Computed properties of In3Ga2P2As3 (C2)

This crystal was derived from In3Ga2P2Sb3 (C2; itself made from InSb by substitution) by replacing Sb by As.

Method
We optimised the atoms and lattice with plane-wave r2SCAN in our DFT code, keeping the symmetry. We then ran the hybrid HSE06 (VASP) on the result. For comparison we relaxed it with PBEsol (our DFT code).

Computing times, on virtual CPUs of a shared AMD EPYC server
Method | k-points | One run
r2SCAN (our DFT code) | 5×5×4 | 2.5 min on 1 CPU
PBEsol (our DFT code) | 5×5×4 | 84 s on 1 CPU
r2SCAN+D3(BJ)+SOC (our DFT code) | 5×5×4 | 3.4 min on 2 CPUs
TASK (VASP) | 5×5×4 | not given
B1WC (VASP) | 3×3×2 | not given
HSE06 (VASP) | 3×3×2 | not given
One run is the wall time to compute the 10-atom cell from scratch, at fixed geometry with those k-points, plus any analysis of its bands, orbitals and charges, which differs between methods.

The formation energy's elemental references include orthorhombic P.

Structure
The crystal is monoclinic (C2). Its primitive cell in extended XYZ format, in Å:
10
Lattice="-4.6358 -4.6102 2.9268 -4.6358 -4.6102 -2.9268 9.2629 0.012 0" pbc="T T T"
P 1.899 -5.455 -2.145
P -1.908 -3.754 -2.145
Ga -1.874 -8.297 -0.536
Ga 1.865 -0.911 -0.536
In 5.568 -2.771 -0.591
In -0.004 -4.604 -0.672
In -5.577 -6.437 -0.591
As 1.049 -2.749 0.881
As -4.636 -4.61 1.063
As -1.057 -6.46 0.881

Stability
At 0 K, r2SCAN finds no imaginary vibration at the zone centre.

Properties
Property | r2SCAN | HSE06 | PBEsol
Band gap (eV) | 0.77 | 1.13 | 0.29
Formation energy (eV/atom) | −0.413 | n/a | −0.251
Volume per atom (Å³) | 24.97 | n/a | 24.72
Bulk modulus (GPa) | n/a | n/a | 65

In r2SCAN the gap is direct; the valence edge is mainly As p and P p; the conduction edge is mainly In s, As s and Ga s.